Crystal record: NiHfAs2 (P4/nmm)

The starting structure is a calculated one from the Alexandria database (agm002349009).

How was it computed?
We optimised the atoms and lattice with plane-wave r2SCAN in our DFT code, keeping the symmetry. We then ran the hybrid HSE06 (our DFT code) on the result. For comparison we relaxed it with PBEsol (VASP) and the machine-learned potential PET-OMat-S.

Computing times, on virtual CPUs of a shared AMD EPYC server
Method | k-points | One run
r2SCAN (our DFT code) | 9×9×4 | 77 s on 1 CPU
r2SCAN (VASP) | 9×9×4 | not given
PBEsol (VASP) | 9×9×4 | not given
r2SCAN+rVV10 (our DFT code) | 9×9×4 | 36 s on 1 CPU
r2SCAN-L (VASP) | 9×9×4 | not given
HSE06 (our DFT code) | 9×9×4 | 2 min on 8 CPUs
HISS (our DFT code) | 9×9×4 | 1.9 min on 8 CPUs
PET-OMat-S | n/a | under 1 s on 1 CPU
PBEsol+DMFT (w2dynamics) | 10×10×4 | not given
One run is the wall time to compute the 8-atom cell from scratch, at fixed geometry with those k-points, plus any analysis of its bands, orbitals and charges, which differs between methods. DMFT's k-points and times are for primitive cells, which can have fewer atoms, and one run covers its bands and all the iterations of its loop.

The properties listed below are for a state with no moment on Ni. HSE06 tends to make a metal's bands too wide and its moments too large, so a GGA is often nearer to measurement. The density of states is a broadened average over interpolated bands, and can be 20% or more from the value at the Fermi level itself.

Where are the atoms?
The crystal is tetragonal (P4/nmm). Its primitive cell in extended XYZ format, in Å:
8
Lattice="3.7949 0 0 0 3.7949 0 0 0 8.8582" pbc="T T T"
Ni 0 0 0
Ni 1.897 1.897 0
As 0 0 4.429
As 1.897 1.897 4.429
As 1.897 0 7.43
As 0 1.897 1.428
Hf 1.897 0 2.308
Hf 0 1.897 6.551

What does the calculation predict?
Property | Method and value
Formation energy (eV/atom) | r2SCAN gives −0.694, PBEsol gives −0.719, PET-OMat-S gives −0.635
Volume per atom (Å³) | r2SCAN gives 15.95, PBEsol gives 15.61, PET-OMat-S gives 16.25
Bulk modulus (GPa) | PET-OMat-S gives 130
Density of states at E_F (states/eV per atom) | r2SCAN gives 0.47, HSE06 gives 0.25, PBEsol gives 0.52
Shear modulus (GPa) | PET-OMat-S gives 43
Debye temperature from elasticity (K) | PET-OMat-S gives 275
Highest phonon at Γ (cm⁻¹) | PET-OMat-S gives 239

It has no band gap in r2SCAN. It has none in HSE06 or HISS either. LDA in our DFT code disagrees on the shear modulus, giving 69 GPa. Dynamical mean-field theory (PBEsol+DMFT in w2dynamics; U = 8.5 eV and J = 0.93 eV on Ni d; a static U of 2 eV on As p) describes the paramagnet at 600 K. Such results depend on U and J, and some true Mott insulators stay metals. The paramagnet is a Fermi liquid. It has a mass enhancement of 1.1 and no large unscreened d moment.

What is known of its stability?
At 0 K, LDA in our DFT code finds no imaginary vibration at the zone centre.